Relaxed structures: ZrWN2

In ZrWN2, every W atom was replaced by Cr, Nb, Mo or Ta. Each began in the structure of ZrWN2, and the atoms and the lattice relaxed within its symmetry.

ZrCrN2 (P-6), held on the lattice of ZrWN2, spin-polarized, relaxed in PBEsol (VASP):
{"group": "P-6", "cell": {"a": 5.215, "c": 5.835}, "sites": [["Cr", "1c", "1/3", "2/3", 0], ["Cr", "1e", "2/3", "1/3", 0], ["Cr", "1f", "2/3", "1/3", 0.5], ["N", "6l", 0.4146, 0.0092, 0.2311], ["Zr", "1d", "1/3", "2/3", 0.5], ["Zr", "2g", 0, 0, 0.2454]]}
